Relaxed structures: YScCu

One point defect at a time was put into YScCu: Cu-on-Sc antisite; Y-on-Sc antisite; Cu vacancy. The perfect cell has 24 atoms. Its lattice was held, and the atoms relaxed.

YScCu (P4/nmm), relaxed in PBEsol:
{"group": "P4/nmm", "origin": 2, "cell": {"a": 4.427, "c": 6.681}, "sites": [["Cu", "2c", 0.25, 0.25, 0.7791], ["Sc", "2a", 0.25, 0.75, 0], ["Y", "2c", 0.25, 0.25, 0.3767]]}

A neutral Cu-on-Sc antisite in YScCu (P4/nmm), 24-atom cell, relaxed in r2SCAN:
{"group": "I-4m2", "cell": {"a": 8.988, "c": 13.473}, "sites": [["Cu", "2a", 0, 0, 0], ["Cu", "8i", 0, 0.2444, 0.1144], ["Cu", "8i", 0, 0.2502, 0.6055], ["Sc", "2b", 0, 0, 0.5], ["Sc", "4f", 0, 0.5, 0.5051], ["Sc", "8g", 0.2377, 0.2377, 0], ["Y", "8i", 0, 0.2336, 0.8094], ["Y", "8i", 0, 0.2555, 0.3175]]}

A neutral Cu-on-Sc antisite in YScCu (P4/nmm), 24-atom cell, relaxed in PBEsol:
{"group": "I-4m2", "cell": {"a": 8.854, "c": 13.362}, "sites": [["Cu", "2a", 0, 0, 0], ["Cu", "8i", 0, 0.2441, 0.1154], ["Cu", "8i", 0, 0.25, 0.6072], ["Sc", "2b", 0, 0, 0.5], ["Sc", "4f", 0, 0.5, 0.5044], ["Sc", "8g", 0.2381, 0.2381, 0], ["Y", "8i", 0, 0.2342, 0.8108], ["Y", "8i", 0, 0.255, 0.3179]]}

A neutral Y-on-Sc antisite in YScCu (P4/nmm), 24-atom cell, relaxed in r2SCAN:
{"group": "I-4m2", "cell": {"a": 8.988, "c": 13.473}, "sites": [["Cu", "8i", 0, 0.2486, 0.109], ["Cu", "8i", 0, 0.2587, 0.6112], ["Sc", "2a", 0, 0, 0], ["Sc", "4f", 0, 0.5, 0.0038], ["Sc", "8g", 0.2474, 0.2474, 0], ["Y", "2b", 0, 0, 0.5], ["Y", "8i", 0, 0.2505, 0.8116], ["Y", "8i", 0, 0.2524, 0.3085]]}

A neutral Y-on-Sc antisite in YScCu (P4/nmm), 24-atom cell, relaxed in PBEsol:
{"group": "I-4m2", "cell": {"a": 8.854, "c": 13.362}, "sites": [["Cu", "8i", 0, 0.2487, 0.6105], ["Cu", "8i", 0, 0.2586, 0.1128], ["Sc", "2b", 0, 0, 0.5], ["Sc", "4f", 0, 0.5, 0.5033], ["Sc", "8g", 0.2474, 0.2474, 0.5], ["Y", "2a", 0, 0, 0], ["Y", "8i", 0, 0.2506, 0.3129], ["Y", "8i", 0, 0.2522, 0.8099]]}

A neutral Cu vacancy in YScCu (P4/nmm), 24-atom cell, relaxed in r2SCAN:
{"group": "I4mm", "cell": {"a": 8.988, "c": 13.473}, "sites": [["Cu", "2a", 0, 0, 0.8905], ["Cu", "4b", 0, 0.5, 0.3909], ["Cu", "8c", 0.2479, 0.2479, 0.6081], ["Sc", "8d", 0, 0.2496, 0.0021], ["Sc", "8d", 0, 0.2497, 0.5004], ["Y", "2a", 0, 0, 0.1973], ["Y", "2a", 0, 0, 0.6881], ["Y", "4b", 0, 0.5, 0.1882], ["Y", "8c", 0.241, 0.241, 0.8084]]}

A neutral Cu vacancy in YScCu (P4/nmm), 24-atom cell, relaxed in PBEsol:
{"group": "I4mm", "cell": {"a": 8.854, "c": 13.362}, "sites": [["Cu", "2a", 0, 0, 0.8893], ["Cu", "4b", 0, 0.5, 0.3893], ["Cu", "8c", 0.2477, 0.2477, 0.6096], ["Sc", "8d", 0, 0.2483, 0.4986], ["Sc", "8d", 0, 0.2497, 0.0027], ["Y", "2a", 0, 0, 0.199], ["Y", "2a", 0, 0, 0.6869], ["Y", "4b", 0, 0.5, 0.1868], ["Y", "8c", 0.2413, 0.2413, 0.8098]]}
